Relaxed structures: Na2TiMoO6

In Na2TiMoO6, one Ti atom in 4 was replaced by Al, Zr or Bi. All runs used one cell of 40 atoms, in which the atoms and the lattice relaxed.

Al substituting for Ti in Na2TiMoO6 (R3), 1 in 4, spin-polarized, relaxed in PBEsol (Quantum ESPRESSO):
{"group": "R3", "cell": {"a": 10.729, "c": 13.217}, "sites": [["Al", "3a", 0, 0, 0.0075], ["Mo", "3a", 0, 0, 0.4952], ["Mo", "9b", 0.0053, 0.5061, 0.5024], ["Na", "3a", 0, 0, 0.2477], ["Na", "3a", 0, 0, 0.744], ["Na", "9b", 0.0126, 0.5041, 0.75], ["Na", "9b", 0.1649, 0.3421, 0.5858], ["O", "9b", 0.0131, 0.2371, 0.7481], ["O", "9b", 0.0138, 0.2747, 0.2444], ["O", "9b", 0.0429, 0.1628, 0.4273], ["O", "9b", 0.0704, 0.6809, 0.4407], ["O", "9b", 0.0835, 0.1682, 0.9258], ["O", "9b", 0.1123, 0.6813, 0.9377], ["O", "9b", 0.1627, 0.1199, 0.5949], ["O", "9b", 0.1675, 0.0845, 0.0917], ["Ti", "9b", 0.1671, 0.8289, 0.3282]]}

Zr substituting for Ti in Na2TiMoO6 (R3), 1 in 4, relaxed in PBEsol (Quantum ESPRESSO):
{"group": "R3", "cell": {"a": 10.838, "c": 13.473}, "sites": [["Mo", "3a", 0, 0, 0.4992], ["Mo", "9b", 0.0084, 0.5037, 0.4993], ["Na", "3a", 0, 0, 0.2476], ["Na", "3a", 0, 0, 0.7349], ["Na", "9b", 0.0112, 0.5072, 0.2447], ["Na", "9b", 0.1687, 0.8251, 0.077], ["O", "9b", 0.0058, 0.7819, 0.2547], ["O", "9b", 0.0101, 0.7286, 0.7554], ["O", "9b", 0.0493, 0.8712, 0.9279], ["O", "9b", 0.0578, 0.3816, 0.935], ["O", "9b", 0.0651, 0.166, 0.429], ["O", "9b", 0.116, 0.4447, 0.4355], ["O", "9b", 0.1646, 0.1002, 0.5924], ["O", "9b", 0.1715, 0.0456, 0.1032], ["Ti", "9b", 0.0042, 0.4998, 0.9915], ["Zr", "3a", 0, 0, 0.0065]]}

Bi substituting for Ti in Na2TiMoO6 (R3), 1 in 4, spin-polarized, relaxed in PBEsol (Quantum ESPRESSO):
{"group": "R3", "cell": {"a": 10.887, "c": 13.516}, "sites": [["Bi", "3a", 0, 0, 0.0074], ["Mo", "3a", 0, 0, 0.4996], ["Mo", "9b", 0.0106, 0.5036, 0.4985], ["Na", "3a", 0, 0, 0.2476], ["Na", "3a", 0, 0, 0.733], ["Na", "9b", 0.021, 0.5102, 0.2465], ["Na", "9b", 0.1668, 0.8175, 0.0783], ["O", "9b", 0.0132, 0.785, 0.2481], ["O", "9b", 0.0203, 0.7362, 0.7468], ["O", "9b", 0.0397, 0.8521, 0.9266], ["O", "9b", 0.0617, 0.3802, 0.9411], ["O", "9b", 0.0773, 0.1666, 0.4281], ["O", "9b", 0.121, 0.4436, 0.4419], ["O", "9b", 0.1644, 0.0886, 0.5912], ["O", "9b", 0.1741, 0.0344, 0.1083], ["Ti", "9b", 0.0064, 0.4997, 0.9906]]}
